Crystal record: Nb4W2Si3Ge (Amm2)

Nb4W2Si3Ge was derived from Nb2WSi2 (P4/mbm) by replacing 25% of the Si by Ge in an ordered pattern.

The geometry is from r2SCAN (our DFT code, 500 eV cutoff) under symmetry constraints. Values from the hybrid HSE06 (our DFT code) and the machine-learned potential MACE-MPA-0 follow a separate relaxation.

Computing times, on virtual CPUs of a shared AMD EPYC server
Method | k-points | One run
r2SCAN (our DFT code) | 5×5×9 | 1.7 min on 1 CPU
revTPSS (VASP) | 5×5×9 | not given
HSE06 (our DFT code) | 5×5×9 | 65 s on 6 CPUs
MACE-MPA-0 | n/a | under 1 s on 1 CPU
One run is the wall time to compute the 10-atom cell from scratch, at fixed geometry with those k-points, plus any analysis of its bands, orbitals and charges, which differs between methods.

HSE06 tends to make a metal's bands too wide and its moments too large, so a GGA is often nearer to measurement. The density of states is a broadened average over interpolated bands, and can be 20% or more from the value at the Fermi level itself. The k-mesh alone can make changes of about 3% in the density of states, so its trend here is hardly resolved.

Formation energy (eV/atom): r2SCAN gives −0.458, HSE06 gives −0.505, MACE-MPA-0 gives −0.435
Volume per atom (Å³): r2SCAN gives 15.50, HSE06 gives 15.34, MACE-MPA-0 gives 15.36
Bulk modulus (GPa): r2SCAN gives 220, MACE-MPA-0 gives 228
Density of states within 0.4 eV of E_F (states/eV per atom): r2SCAN gives 0.55, HSE06 gives 0.45
Shear modulus (GPa): r2SCAN gives 127, MACE-MPA-0 gives 107
Debye temperature from elasticity (K): r2SCAN gives 482, MACE-MPA-0 gives 444

It has no band gap in r2SCAN, and the states at the Fermi level are mainly Nb d and W d. It has none in HSE06 either.

At 0 K, PBEsol in our DFT code finds no imaginary vibration at the zone centre.

data_Nb4W2Si3Ge
_symmetry_space_group_name_H-M 'Amm2'
_symmetry_Int_Tables_number 38
_cell_length_a 3.54
_cell_length_b 9.361
_cell_length_c 9.354
_cell_angle_alpha 90
_cell_angle_beta 90
_cell_angle_gamma 90
loop_
_atom_site_label
_atom_site_fract_x
_atom_site_fract_y
_atom_site_fract_z
Ge1 0.5 0 0.8683
Si1 0.5 0 0.1328
Si2 0.5 0.1301 0.4991
Nb1 0 0 0.6629
Nb2 0 0 0.3307
Nb3 0 0.172 0.0048
W1 0.5 0.2477 0.2488